Computed properties of Na2ZnGeO4 (C2/m)

The starting structure is that of LiCoO2 (R-3m), with Co replaced by equal parts of Zn and Ge and Li replaced by Na in one ordered arrangement.

Structure relaxed by PBE in the program Quantum ESPRESSO. Also run on that structure: the hybrid HSE06@PBE (GPAW) and AM05+U (VASP; U = 5 eV on Zn d). Relaxed separately: the machine-learned potential SevenNet-l3i5.

Computing times, on virtual CPUs of a shared server
Method | k-points | One run
PBE (Quantum ESPRESSO) | 8×8×5 | 2 min on 4 CPUs
AM05+U (VASP) | 8×8×5 | not given
HSE06@PBE (GPAW) | 5×5×3 | not given
SevenNet-l3i5 | n/a | under 1 s on 1 CPU
One run is the wall time to compute the 8-atom cell from scratch, at fixed geometry with those k-points, plus any analysis of its bands, orbitals and charges, which differs between methods.

Monoclinic, C2/m (No. 12), with a = 10.912 Å, b = 3.027 Å, c = 5.325 Å, β = 100.5°
O 4i (0.0988, 0, 0.835), 4i (0.6000, 0, 0.390)
Na 4i (0.2447, 0, 0.242)
Zn 2b (0, 1/2, 0)
Ge 2c (0, 0, 1/2)

Na has 6 O at 2.35 to 2.44 Å; Zn has 6 O at 2.14 to 2.16 Å; Ge has 6 O at 1.91 to 2.01 Å.

Property | Method and value
Band gap (eV) | PBE gives 1.80, HSE06@PBE gives 3.48, AM05+U gives 2.03
Formation energy (eV/atom) | PBE gives −1.588, SevenNet-l3i5 gives −1.615
Volume per atom (Å³) | PBE gives 10.81, SevenNet-l3i5 gives 10.85
Bulk modulus (GPa) | PBE gives 110, SevenNet-l3i5 gives 109
Harmonic-mean electron mass (m_e) | PBE gives 0.307, AM05+U gives 0.308
Shear modulus (GPa) | PBE gives 62, SevenNet-l3i5 gives 56
Debye temperature from elasticity (K) | PBE gives 540, SevenNet-l3i5 gives 516
Highest TO phonon at Γ (cm⁻¹) | PBE gives 567, SevenNet-l3i5 gives 570

In PBE the gap is indirect; the valence edge is mainly O p.

At 0 K, PBE finds no imaginary vibration at the zone centre.